Relaxed structures: GaAlAsSb

In GaAlAsSb, every Al atom was replaced by B or In. Each began in the structure of GaAlAsSb, and the atoms and the lattice relaxed within its symmetry.

GaBAsSb (R3m), unstable to distortion according to a learned potential, relaxed in LDA (VASP):
{"group": "R3m", "cell": {"a": 3.279, "c": 24.465}, "sites": [["As", "3a", 0, 0, 0.3644], ["B", "3a", 0, 0, 0.005], ["Ga", "3a", 0, 0, 0.4712], ["Sb", "3a", 0, 0, 0.9094]]}

GaInAsSb (R3m), relaxed in LDA (VASP):
{"group": "R3m", "cell": {"a": 4.277, "c": 20.937}, "sites": [["As", "3a", 0, 0, 0.6206], ["Ga", "3a", 0, 0, 0.5045], ["In", "3a", 0, 0, 0.9957], ["Sb", "3a", 0, 0, 0.1293]]}
